Relaxed structures: BSeF

In BSeF, every Se atom was replaced by S or Te. Each began in the structure of BSeF, and the atoms and the lattice relaxed within its symmetry.

BSeF (R3m), relaxed in rev-vdW-DF2 (Quantum ESPRESSO) (doubtful: two programs disagree under rev-vdW-DF2):
{"group": "R3m", "cell": {"a": 3.291, "c": 15.403}, "sites": [["B", "3a", 0, 0, 0.0007], ["F", "3a", 0, 0, 0.9126], ["Se", "3a", 0, 0, 0.3945]]}

BSeF (R3m), relaxed in r2SCAN+rVV10 (VASP):
{"group": "R3m", "cell": {"a": 3.275, "c": 15.216}, "sites": [["B", "3a", 0, 0, 0.0009], ["F", "3a", 0, 0, 0.9122], ["Se", "3a", 0, 0, 0.3946]]}

BSeF (R3m), relaxed in LDA (SIESTA):
{"group": "R3m", "cell": {"a": 3.261, "c": 14.753}, "sites": [["B", "3a", 0, 0, 0.9989], ["F", "3a", 0, 0, 0.0903], ["Se", "3a", 0, 0, 0.603]]}

BSF (R3m), relaxed in r2SCAN+D3(BJ) (VASP) (doubtful: two programs disagree under rev-vdW-DF2):
{"group": "R3m", "cell": {"a": 3.066, "c": 14.934}, "sites": [["B", "3a", 0, 0, 0.9969], ["F", "3a", 0, 0, 0.0874], ["S", "3a", 0, 0, 0.6079]]}

BSF (R3m), relaxed in rev-vdW-DF2 (Quantum ESPRESSO) (doubtful: two programs disagree under rev-vdW-DF2):
{"group": "R3m", "cell": {"a": 3.08, "c": 15.066}, "sites": [["B", "3a", 0, 0, 0.9971], ["F", "3a", 0, 0, 0.0873], ["S", "3a", 0, 0, 0.6078]]}

BSF (R3m), relaxed in r2SCAN+rVV10 (VASP):
{"group": "R3m", "cell": {"a": 3.067, "c": 14.858}, "sites": [["B", "3a", 0, 0, 0.0032], ["F", "3a", 0, 0, 0.9121], ["S", "3a", 0, 0, 0.3925]]}

BSF (R3m), relaxed in LDA (SIESTA):
{"group": "R3m", "cell": {"a": 3.041, "c": 14.394}, "sites": [["B", "3a", 0, 0, 0.0032], ["F", "3a", 0, 0, 0.9092], ["S", "3a", 0, 0, 0.3954]]}

BTeF (R3m), relaxed in rev-vdW-DF2 (Quantum ESPRESSO) (doubtful: two programs disagree under rev-vdW-DF2):
{"group": "R3m", "cell": {"a": 3.63, "c": 15.826}, "sites": [["B", "3a", 0, 0, 0.0017], ["F", "3a", 0, 0, 0.0876], ["Te", "3a", 0, 0, 0.6029]]}

BTeF (R3m), relaxed in r2SCAN+rVV10 (VASP):
{"group": "R3m", "cell": {"a": 3.609, "c": 15.704}, "sites": [["B", "3a", 0, 0, 0.9986], ["F", "3a", 0, 0, 0.9123], ["Te", "3a", 0, 0, 0.3969]]}

BTeF (R3m), relaxed in LDA (SIESTA):
{"group": "R3m", "cell": {"a": 3.577, "c": 15.196}, "sites": [["B", "3a", 0, 0, 0.0011], ["F", "3a", 0, 0, 0.0903], ["Te", "3a", 0, 0, 0.6008]]}

BSF (R3m), held on the lattice of BSeF, relaxed in r2SCAN+D3(BJ) (VASP) (doubtful: two programs disagree under rev-vdW-DF2):
{"group": "R3m", "cell": {"a": 3.273, "c": 15.286}, "sites": [["B", "3a", 0, 0, 0.0035], ["F", "3a", 0, 0, 0.9157], ["S", "3a", 0, 0, 0.3887]]}

BSF (R3m), held on the lattice of BSeF, relaxed in rev-vdW-DF2 (Quantum ESPRESSO) (doubtful: two programs disagree under rev-vdW-DF2):
{"group": "R3m", "cell": {"a": 3.291, "c": 15.404}, "sites": [["B", "3a", 0, 0, 0.0033], ["F", "3a", 0, 0, 0.9157], ["S", "3a", 0, 0, 0.3888]]}

BSF (R3m), held on the lattice of BSeF, relaxed in r2SCAN+rVV10 (VASP):
{"group": "R3m", "cell": {"a": 3.275, "c": 15.216}, "sites": [["B", "3a", 0, 0, 0.9965], ["F", "3a", 0, 0, 0.0847], ["S", "3a", 0, 0, 0.611]]}

BSF (R3m), held on the lattice of BSeF, relaxed in LDA (SIESTA):
{"group": "R3m", "cell": {"a": 3.261, "c": 14.752}, "sites": [["B", "3a", 0, 0, 0.0039], ["F", "3a", 0, 0, 0.9125], ["S", "3a", 0, 0, 0.3914]]}
